Computed properties of TiNi2Si3 (R3m)

TiNi2Si3 was modelled from VNi2Si3 (R3m; itself made from NiSi2 by substitution) by replacing V by Ti.

How was it computed?
r2SCAN: meta-GGA DFT (VASP), gave the structure
PBEsol: plane-wave DFT (VASP), relaxed for itself
RPA@r2SCAN: random-phase approximation (VASP), at the r2SCAN geometry

Computing times, on virtual CPUs of a shared Intel Xeon server
Method | k-points | One run
r2SCAN (VASP) | 12×12×12 | not given
r2SCAN (GPAW) | 12×12×12 | 16 min on 8 CPUs
PBEsol (VASP) | 12×12×12 | not given
RPA@r2SCAN (VASP) | n/a | not given
One run is the wall time to compute the 6-atom cell from scratch, at fixed geometry with those k-points, plus any analysis of its bands, orbitals and charges, which differs between methods. The RPA's time for a cell covers about twenty starts of its program, on the primitive cell and several k-meshes, which count as one run.

The properties listed below are for a state with no moment on Ni. The RPA's numerical error is about 5 meV per atom in a crystal with a clear gap and 15 in one without, or at times three times that, so it doesn't resolve smaller differences. Its formation energies count from magnetic elements whose own energies can be 0.1 to 0.2 eV per atom off. The density of states is a broadened average over interpolated bands, and can be 20% or more from the value at the Fermi level itself.

Where are the atoms?
The crystal is trigonal (R3m). Its primitive cell in POSCAR format:
TiNi2Si3
1.0
1.9174 3.321 0
-1.9174 3.321 0
0 -2.214 6.4254
Si Ti Ni
3 1 2
Direct
0.1259 0.1259 0.3777
0.8764 0.8764 0.6292
0.6243 0.6243 0.8728
0.3745 0.3745 0.1234
0.9965 0.9965 0.9896
0.5024 0.5024 0.5073

What does the calculation predict?
Method | Formation energy (eV/atom) | Volume per atom (Å³) | Density of states at E_F (states/eV per atom)
r2SCAN | −0.517 | 13.64 | 0.23
PBEsol | −0.575 | 13.55 | 0.30
RPA@r2SCAN | −0.411 | n/a | n/a

It has no band gap in r2SCAN, and the states at the Fermi level are mainly Ti d and Ni d.

What is known of its stability?
At 0 K, the machine-learned potential PET-OMat-S finds no imaginary vibration in a supercell of 48 atoms.